Relaxed structures: Pt2CuAl

In Pt2CuAl, every Pt atom was replaced by Ni, Ru or Ag. Each began in the structure of Pt2CuAl, and the atoms and the lattice relaxed within its symmetry.

Pt2CuAl (Pmmm), relaxed in AM05 (VASP):
{"group": "Pmmm", "cell": {"a": 2.821, "b": 3.427, "c": 5.602}, "sites": [["Al", "1h", 0.5, 0.5, 0.5], ["Cu", "1f", 0.5, 0.5, 0], ["Pt", "2q", 0, 0, 0.2504]]}

Pt2CuAl (Pmmm), relaxed in LAK (VASP):
{"group": "Pmmm", "cell": {"a": 2.869, "b": 3.44, "c": 5.753}, "sites": [["Al", "1h", 0.5, 0.5, 0.5], ["Cu", "1f", 0.5, 0.5, 0], ["Pt", "2q", 0, 0, 0.2548]]}

Ni2CuAl (Pmmm), relaxed in AM05 (VASP):
{"group": "Pmmm", "cell": {"a": 2.689, "b": 3.176, "c": 5.248}, "sites": [["Al", "1h", 0.5, 0.5, 0.5], ["Cu", "1f", 0.5, 0.5, 0], ["Ni", "2q", 0, 0, 0.2489]]}

Ni2CuAl (Pmmm), relaxed in TM (VASP):
{"group": "Pmmm", "cell": {"a": 2.674, "b": 3.193, "c": 5.245}, "sites": [["Al", "1h", 0.5, 0.5, 0.5], ["Cu", "1f", 0.5, 0.5, 0], ["Ni", "2q", 0, 0, 0.2494]]}

Ni2CuAl (Pmmm), relaxed in LAK (VASP):
{"group": "Pmmm", "cell": {"a": 2.738, "b": 3.182, "c": 5.395}, "sites": [["Al", "1h", 0.5, 0.5, 0.5], ["Cu", "1f", 0.5, 0.5, 0], ["Ni", "2q", 0, 0, 0.2532]]}

Ni2CuAl (Pmmm), relaxed in HSE06 (our DFT code):
{"group": "Pmmm", "cell": {"a": 2.709, "b": 3.144, "c": 5.341}, "sites": [["Al", "1h", 0.5, 0.5, 0.5], ["Cu", "1f", 0.5, 0.5, 0], ["Ni", "2q", 0, 0, 0.2553]]}

Ni2CuAl (Pmmm), relaxed in LDA (SIESTA):
{"group": "Pmmm", "cell": {"a": 2.695, "b": 3.068, "c": 5.219}, "sites": [["Al", "1h", 0.5, 0.5, 0.5], ["Cu", "1f", 0.5, 0.5, 0], ["Ni", "2q", 0, 0, 0.2494]]}

Ru2CuAl (Pmmm), unstable to distortion according to a learned potential, relaxed in AM05 (VASP):
{"group": "Pmmm", "cell": {"a": 2.957, "b": 2.962, "c": 5.846}, "sites": [["Al", "1h", 0.5, 0.5, 0.5], ["Cu", "1f", 0.5, 0.5, 0], ["Ru", "2q", 0, 0, 0.2477]]}

Ru2CuAl (Pmmm), unstable to distortion according to a learned potential, relaxed in TM (VASP):
{"group": "Pmmm", "cell": {"a": 2.962, "b": 2.966, "c": 5.878}, "sites": [["Al", "1h", 0.5, 0.5, 0.5], ["Cu", "1f", 0.5, 0.5, 0], ["Ru", "2q", 0, 0, 0.2489]]}

Ru2CuAl (Pmmm), unstable to distortion according to a learned potential, relaxed in LAK (VASP):
{"group": "Pmmm", "cell": {"a": 2.988, "b": 2.995, "c": 6.025}, "sites": [["Al", "1h", 0.5, 0.5, 0.5], ["Cu", "1f", 0.5, 0.5, 0], ["Ru", "2q", 0, 0, 0.2558]]}

Ru2CuAl (Pmmm), unstable to distortion according to a learned potential, relaxed in HSE06 (our DFT code):
{"group": "Pmmm", "cell": {"a": 2.969, "b": 2.986, "c": 5.827}, "sites": [["Al", "1h", 0.5, 0.5, 0.5], ["Cu", "1f", 0.5, 0.5, 0], ["Ru", "2q", 0, 0, 0.2577]]}

Ag2CuAl (Pmmm), relaxed in AM05 (VASP):
{"group": "Pmmm", "cell": {"a": 2.9, "b": 3.638, "c": 5.636}, "sites": [["Ag", "2q", 0, 0, 0.2465], ["Al", "1h", 0.5, 0.5, 0.5], ["Cu", "1f", 0.5, 0.5, 0]]}

Ag2CuAl (Pmmm), relaxed in TM (VASP):
{"group": "Pmmm", "cell": {"a": 2.889, "b": 3.659, "c": 5.641}, "sites": [["Ag", "2q", 0, 0, 0.2463], ["Al", "1h", 0.5, 0.5, 0.5], ["Cu", "1f", 0.5, 0.5, 0]]}

Ag2CuAl (Pmmm), relaxed in LAK (VASP) (doubtful: it relaxed to a cell whose proportions differ from the given one's by over 8%):
{"group": "Pmmm", "cell": {"a": 2.89, "b": 3.98, "c": 5.714}, "sites": [["Ag", "2q", 0, 0, 0.2482], ["Al", "1h", 0.5, 0.5, 0.5], ["Cu", "1f", 0.5, 0.5, 0]]}

Ag2CuAl (Pmmm), relaxed in HSE06 (our DFT code):
{"group": "Pmmm", "cell": {"a": 2.958, "b": 3.619, "c": 5.807}, "sites": [["Ag", "2q", 0, 0, 0.2474], ["Al", "1h", 0.5, 0.5, 0.5], ["Cu", "1f", 0.5, 0.5, 0]]}

Ag2CuAl (Pmmm), relaxed in LDA (SIESTA):
{"group": "Pmmm", "cell": {"a": 2.906, "b": 3.505, "c": 5.632}, "sites": [["Ag", "2q", 0, 0, 0.2451], ["Al", "1h", 0.5, 0.5, 0.5], ["Cu", "1f", 0.5, 0.5, 0]]}

Ru2CuAl (Pmmm), held on the lattice of Pt2CuAl, relaxed in AM05 (VASP):
{"group": "Pmmm", "cell": {"a": 2.821, "b": 3.427, "c": 5.602}, "sites": [["Al", "1h", 0.5, 0.5, 0.5], ["Cu", "1f", 0.5, 0.5, 0], ["Ru", "2q", 0, 0, 0.2461]]}

Ru2CuAl (Pmmm), held on the lattice of Pt2CuAl, relaxed in TM (VASP):
{"group": "Pmmm", "cell": {"a": 2.824, "b": 3.422, "c": 5.617}, "sites": [["Al", "1h", 0.5, 0.5, 0.5], ["Cu", "1f", 0.5, 0.5, 0], ["Ru", "2q", 0, 0, 0.2471]]}

Ru2CuAl (Pmmm), held on the lattice of Pt2CuAl, relaxed in LAK (VASP):
{"group": "Pmmm", "cell": {"a": 2.868, "b": 3.439, "c": 5.756}, "sites": [["Al", "1h", 0.5, 0.5, 0.5], ["Cu", "1f", 0.5, 0.5, 0], ["Ru", "2q", 0, 0, 0.2545]]}

Ru2CuAl (Pmmm), held on the lattice of Pt2CuAl, relaxed in HSE06 (our DFT code):
{"group": "Pmmm", "cell": {"a": 2.85, "b": 3.401, "c": 5.682}, "sites": [["Al", "1h", 0.5, 0.5, 0.5], ["Cu", "1f", 0.5, 0.5, 0], ["Ru", "2q", 0, 0, 0.2627]]}

Ru2CuAl (Pmmm), held on the lattice of Pt2CuAl, relaxed in LDA (SIESTA):
{"group": "Pmmm", "cell": {"a": 2.817, "b": 3.386, "c": 5.582}, "sites": [["Al", "1h", 0.5, 0.5, 0.5], ["Cu", "1f", 0.5, 0.5, 0], ["Ru", "2q", 0, 0, 0.2448]]}
